Crystal record: Ti4Ta2MoWSi8 (Amm2)

Ti4Ta2MoWSi8 was derived from Ti2HfMoSi4 (Pmm2; itself made from TiSi by substitution) by replacing Hf by Ta, then replacing 50% of the Mo by W in an ordered pattern.

We optimised the atoms and lattice with plane-wave r2SCAN in VASP, keeping the symmetry. We then ran LDA (Quantum ESPRESSO) on the result. For comparison we relaxed it with PBEsol (GPAW) and the machine-learned potential PET-MAD-S 1.6.

Computing times, on virtual CPUs of a shared server
Method | k-points | One run
r2SCAN (VASP) | 7×7×4 | not given
r2SCAN (GPAW) | 7×7×4 | 4.7 min on 8 CPUs
PBEsol (GPAW) | 7×7×4 | 2.4 min on 8 CPUs
LDA (Quantum ESPRESSO) | 7×7×4 | not given
SCAN (VASP) | 7×7×4 | not given
PET-MAD-S 1.6 | n/a | under 1 s on 1 CPU
One run is the wall time to compute the 16-atom cell from scratch, at fixed geometry with those k-points, plus any analysis of its bands, orbitals and charges, which differs between methods.

The density of states is a broadened average over interpolated bands, and can be 20% or more from the value at the Fermi level itself. The k-mesh alone can make changes of about 3% in the density of states, so its trend here is hardly resolved.

{"space_group": "Amm2 (No. 38)", "abc_angstrom": [8.106, 6.068, 9.723], "angles": [90, 90, 90], "sites": [["Si", "8f", 0.242, 0.2487, 0.4355], ["Si", "4c", 0.2478, 0, 0.1884], ["Si", "4c", 0.2484, 0, 0.6878], ["Ti", "4e", 0.5, 0.25, 0.2632], ["Ti", "4d", 0, 0.2507, 0.2607], ["W", "2a", 0, 0, 0.0127], ["Mo", "2a", 0, 0, 0.5134], ["Ta", "2b", 0.5, 0, 0.013], ["Ta", "2b", 0.5, 0, 0.5131]]}

At 0 K, PET-MAD-S 1.6 finds no imaginary vibration in a supercell of 64 atoms.

Method | Formation energy (eV/atom) | Volume per atom (Å³) | Bulk modulus (GPa) | Density of states within 0.4 eV of E_F (states/eV per atom)
r2SCAN | −0.326 | 14.94 | n/a | 0.43
PBEsol | −0.432 | 14.75 | n/a | 0.48
PET-MAD-S 1.6 | −0.330 | 14.77 | 159 | n/a
LDA | n/a | n/a | n/a | 0.51

It has no band gap in r2SCAN, and the states at the Fermi level are mainly Ti d and Ta d.